Crystal record: Li3W4O12 (Im-3m)

This crystal was modelled from Na3W4O12 (Im-3m) by replacing Na by Li.

PBEsol: plane-wave DFT, gave the structure
PET-OMAD-S: machine-learned potential, relaxed for itself

Computing times, on virtual CPUs of a shared Intel Xeon (Granite Rapids) server
Method | k-points | One run
PBEsol | 6×6×6 | 49 s on 1 CPU
r2SCAN | 6×6×6 | 33 s on 1 CPU
PET-OMAD-S | n/a | under 1 s on 1 CPU
One run is the wall time to compute the 19-atom cell from scratch, at fixed geometry with those k-points, plus any analysis of its bands, orbitals and charges, which differs between methods.

A machine-learned potential finds that this structure, once disturbed, distorts and gains at least 117 meV per atom. The density of states is a broadened average over interpolated bands, and can be 20% or more from the value at the Fermi level itself.

data_Li3W4O12
_symmetry_space_group_name_H-M 'Im-3m'
_symmetry_Int_Tables_number 229
_cell_length_a 7.681
_cell_length_b 7.681
_cell_length_c 7.681
_cell_angle_alpha 90
_cell_angle_beta 90
_cell_angle_gamma 90
loop_
_atom_site_label
_atom_site_fract_x
_atom_site_fract_y
_atom_site_fract_z
O1 0 0.2528 0.2528
Li1 0 0 0.5
W1 0.25 0.25 0.25

Formation energy (eV/atom): PBEsol gives −2.168
Volume per atom (Å³): PBEsol gives 11.93, PET-OMAD-S gives 12.00
Density of states within 0.4 eV of E_F (states/eV per atom): PBEsol gives 0.17
Highest phonon at Γ (cm⁻¹): PBEsol gives 884, PET-OMAD-S gives 880

It has no band gap in PBEsol, and the states at the Fermi level are mainly W d and O p.

At 0 K, PBEsol finds it unstable, with imaginary vibration at the zone centre (down to 174i cm⁻¹).